Magnetic moments of Ni2BiGaO5 (Cmcm)

The starting structure is that of Zn2InGaO5 (P63/mmc), with Zn replaced by Ni, and In replaced by Bi.

Method
VASP relaxed the atoms and the lattice in PBE+U, with PBE PAW potentials (O, Ni_pv, Ga_d, Bi), a 520 eV cutoff, Gaussian smearing of 0.05 eV, U = 6.2 eV on Ni d and 7×7×1 k-points along the computed cell's own vectors. r2SCAN was run once at that geometry, with no U, from the same starting spins. The spins are collinear and spin–orbit coupling is left out, so no moment has an orbital part. An atom's moment is the part within a sphere round it, so the atoms' moments needn't add up to the cell's. In a test, such moments on V to Ni lay typically 0.2 to 0.4 μB from measured ordered moments. In a test, a search of spin orders like the one below ended with antiparallel spins for three in four known antiferromagnets, and with parallel ones for seven in eight ferromagnets.

Computing times, on virtual CPUs of a shared Intel Xeon server
Method | k-points | Work | Runs | Total CPU time
PBE+U (VASP) | 7×7×1 | 1 cell of 18 atoms, relaxed | 16 | 13 h
r2SCAN (VASP) | 7×7×1 | 1 cell of 18 atoms, fixed geometry | 1 | 2 h
A total includes any relaxation, mostly from another method's geometry, and further runs for band edges, spin states, other properties or references, whose cells and meshes can differ.

The PBE+U formation energy is against the pure elements, each relaxed by the same method but with no U on Ni. It includes the fitted corrections of Wang et al. (2021) that the Materials Project uses: −0.687 eV for each O and −2.541 eV for each Ni. In a test on known compounds, such values lay typically 0.05 eV per atom from measured enthalpies, and over 0.18 in one case of ten. It doesn't show whether the crystal is stable against other compounds.

Results
Net spin moment of the 18-atom cell: PBE+U gives 0.00 μB, r2SCAN gives 0.00 μB
Formation energy: PBE+U gives −1.513 eV/atom
Volume: PBE+U gives 13.20 Å³ per atom

In PBE+U the state given has antiparallel spins that cancel, and a gap at the computed k-points. Its spins started with sizes of 3 μB on Ni. The crystal was first relaxed from a start with parallel spins, and two other patterns of signs were then tried at that geometry. The lower lay 1 meV per atom of Ni below the first state, so it was relaxed in its turn and was taken further. The first had parallel spins, with a net moment of 8.00 μB for this cell. So small a difference leaves the true order open. While the symmetry was kept, the lowest of these states had partly filled d levels and no gap. So it was relaxed again with no symmetry, which lets the d orbitals fill otherwise. That lowered it by 220 meV per atom, and gave the structure and values here. The orders weren't compared again. Any distortions of under 0.02 Å were then averaged out. The crystal started in the space group P63/mmc and ended in Cmcm. That change may belong to this one state at 0 K, and need not be seen in a sample.

Structure
The crystal is orthorhombic (Cmcm). Its 18-atom cell in POSCAR format:
Ni2BiGaO5
1.0
3.5034 0.0857 0
-1.6775 3.0768 0
0 0 21.7463
O Ni Ga Bi
10 4 2 2
Direct
0.3395 0.6553 0.556
0.9893 0.0054 0.6626
0.335 0.6597 0.7496
0.9893 0.0054 0.8366
0.3395 0.6553 0.9433
0.6572 0.3375 0.056
0.0074 0.9873 0.1626
0.6617 0.333 0.2496
0.0074 0.9873 0.3366
0.6572 0.3375 0.4433
0.334 0.6607 0.6457
0.334 0.6607 0.8535
0.6627 0.3321 0.1457
0.6627 0.3321 0.3535
0.9962 0.9986 0.7496
0.0006 0.9942 0.2496
0.9984 0.9964 0.4996
0.9984 0.9964 0.9996

Spin moments in μB, in the same order of atoms:
PBE+U: 0.02 0.07 0.00 −0.07 −0.02 0.02 0.07 0.00 −0.07 −0.02 1.80 −1.80 1.80 −1.80 0.00 0.00 0.00 0.00
r2SCAN: 0.06 0.20 0.00 −0.20 −0.06 0.06 0.20 0.00 −0.12 −0.05 1.62 −1.62 1.62 −1.69 0.00 0.00 0.00 0.00